Y2CS (R3m)

The starting structure is a calculated one from the Alexandria database (agm005107325).

Method
We optimised the atoms and lattice with plane-wave r2SCAN in VASP, keeping the symmetry. We then ran the hybrid HSE06 (Quantum ESPRESSO) on the result.

Computing times, on virtual CPUs of a shared Intel Xeon server
Method | k-points | One run
r2SCAN (VASP) | 9×9×9 | not given
GLLB-SC (GPAW) | 9×9×9 | 2 min on 2 CPUs
MS1 (VASP) | 9×9×9 | not given
PBEsol0 (VASP) | 5×5×5 | not given
HSE06 (Quantum ESPRESSO) | 5×5×5 | not given
One run is the wall time to compute the 4-atom cell from scratch, at fixed geometry with those k-points, plus any analysis of its bands, orbitals and charges, which differs between methods.

The HSE06 k-mesh misses a band edge, which was reached by a step of 0.19 eV along the r2SCAN bands. The formation energy's elemental references include diamond-cubic C and the S8 molecule. A mobility here is the drift mobility that phonons alone allow, with no impurities, defects or alloy disorder; a Hall mobility can be 0.6 to 2 times that. It is from the Boltzmann equation at the r2SCAN geometry, with bands fitted to a separate HSE06 run and spin–orbit coupling added. The phonons and couplings are PBEsol's, as the program for them takes no meta-GGA. The phonons are adjusted to match the speeds of sound and zone-centre vibrations of r2SCAN (VASP), and PBEsol's permittivity is lowered by a rule tuned to measured ones. In tests with r2SCAN the mobility was 0.7 to 1.2 times the highest measured one for the purest crystals (Si, Ge, GaAs and InP). Across 33 crystals this ratio was typically 1.3, as it was with PBEsol, and between 0.8 and 5 in four cases out of five. A change of under about 10% can be numerical. For holes, two kinds of valley lie so close in energy that HSE06's usual error could change the mobility greatly.

Structure
Trigonal, R3m (No. 160, hexagonal axes), with a = 3.681 Å, c = 19.596 Å
C 3a (0, 0, 0.5965)
S 3a (0, 0, 0.7656)
Y 3a (0, 0, 0.9999), 3a (0, 0, 0.1950)

Properties
Property | r2SCAN | HSE06
Band gap (eV) | 0.67 | 1.07
Formation energy (eV/atom) | −1.506 | n/a
Volume per atom (Å³) | 19.16 | n/a
Electron mobility at 300 K (mean over directions), in cm²/(V s) | 325 | n/a

In r2SCAN the gap is direct; the valence edge is mainly C p, Y d and Y p; the conduction edge is mainly Y d. The hybrid PBEsol0 in the program VASP disagrees on the band gap, giving 1.72 eV. PBEsol in the program Quantum ESPRESSO disagrees on the band gap, giving 0.23 eV.

Stability
At 0 K, r2SCAN finds no imaginary vibration at the zone centre.